Crystal record: Hf3Si4C2Ge5 (R3m)

This crystal was built from Sn3Si4C2Ge5 (R3m; itself made from SiGe by substitution) by replacing Sn by Hf.

r2SCAN: meta-GGA DFT (VASP), gave the structure
PBEsol: plane-wave DFT (VASP), relaxed for itself
PET-OMAD-S: machine-learned potential, relaxed for itself

Computing times, on virtual CPUs of a shared Intel Xeon server
Method | k-points | One run
r2SCAN (VASP) | 9×9×9 | 13 min on 16 CPUs
PBEsol (VASP) | 9×9×9 | 6.9 min on 12 CPUs
TASK (VASP) | 9×9×9 | 14 min on 16 CPUs
rSCAN (VASP) | 9×9×9 | 28 min on 8 CPUs
PET-OMAD-S | n/a | under 1 s on 1 CPU
One run is the wall time to compute the 14-atom cell from scratch, at fixed geometry with those k-points, plus any analysis of its bands, orbitals and charges, which differs between methods.

The cell's proportions changed by 32% as it relaxed. A machine-learned potential finds that this structure, once disturbed, distorts and gains at least 72 meV per atom. The formation energy's elemental references include diamond-cubic C. The density of states is a broadened average over interpolated bands, and can be 20% or more from the value at the Fermi level itself.

Property | r2SCAN | PBEsol | PET-OMAD-S
Formation energy (eV/atom) | 0.194 | 0.181 | 0.174
Volume per atom (Å³) | 18.88 | 18.24 | 18.44
Density of states within 0.4 eV of E_F (states/eV per atom) | 0.42 | 0.46 | n/a

It has no band gap in r2SCAN, and the states at the Fermi level are mainly Hf d and Ge p.

At 0 K, PET-OMAD-S finds it unstable against strain. In r2SCAN it is unstable against its elements.

data_Hf3Si4C2Ge5
_symmetry_space_group_name_H-M 'R3m'
_symmetry_Int_Tables_number 160
_cell_length_a 3.462
_cell_length_b 3.462
_cell_length_c 76.361
_cell_angle_alpha 90
_cell_angle_beta 90
_cell_angle_gamma 120
loop_
_atom_site_label
_atom_site_fract_x
_atom_site_fract_y
_atom_site_fract_z
C1 0 0 0.3952
C2 0 0 0.533
Si1 0 0 0.0007
Si2 0 0 0.1466
Si3 0 0 0.8591
Si4 0 0 0.558
Ge1 0 0 0.6836
Ge2 0 0 0.1158
Ge3 0 0 0.8279
Ge4 0 0 0.2412
Ge5 0 0 0.9698
Hf1 0 0 0.72
Hf2 0 0 0.4226
Hf3 0 0 0.2766